Relaxed structures: PtSSe

In PtSSe, one Pt atom in 8 was replaced by V or Bi. All runs used one cell of 24 atoms, in which the atoms and the lattice relaxed.

PtSSe (P-3m1), relaxed in PBE+D3(BJ) (VASP):
{"group": "P-3m1", "cell": {"a": 3.672, "c": 9.519}, "sites": [["Pt", "2c", 0, 0, 0.2639], ["S", "2d", "1/3", "2/3", 0.6119], ["Se", "2d", "1/3", "2/3", 0.1261]]}

V substituting for Pt in PtSSe (P-3m1), 1 in 8, spin-polarized, relaxed in PBE+D3(BJ) (VASP):
{"group": "P3m1", "cell": {"a": 7.299, "c": 9.681}, "sites": [["Pt", "1a", 0, 0, 0.2621], ["Pt", "3d", 0.0006, 0.5003, 0.2615], ["Pt", "3d", 0.0009, 0.5004, 0.7396], ["S", "1b", "1/3", "2/3", 0.6177], ["S", "1c", "2/3", "1/3", 0.3848], ["S", "3d", 0.1672, 0.3344, 0.3845], ["S", "3d", 0.3336, 0.1668, 0.614], ["Se", "1b", "1/3", "2/3", 0.1245], ["Se", "1c", "2/3", "1/3", 0.875], ["Se", "3d", 0.1644, 0.3288, 0.8786], ["Se", "3d", 0.3335, 0.1667, 0.1251], ["V", "1a", 0, 0, 0.7259]]}

Bi substituting for Pt in PtSSe (P-3m1), 1 in 8, relaxed in PBE+D3(BJ) (VASP):
{"group": "P3m1", "cell": {"a": 7.431, "c": 9.645}, "sites": [["Bi", "1a", 0, 0, 0.719], ["Pt", "1a", 0, 0, 0.2637], ["Pt", "3d", 0.0006, 0.5003, 0.2634], ["Pt", "3d", 0.5008, 0.0017, 0.7389], ["S", "1b", "1/3", "2/3", 0.6175], ["S", "1c", "2/3", "1/3", 0.3843], ["S", "3d", 0.1676, 0.3351, 0.3835], ["S", "3d", 0.3745, 0.1873, 0.6012], ["Se", "1b", "1/3", "2/3", 0.1267], ["Se", "1c", "2/3", "1/3", 0.8764], ["Se", "3d", 0.1781, 0.3562, 0.887], ["Se", "3d", 0.3343, 0.1672, 0.13]]}
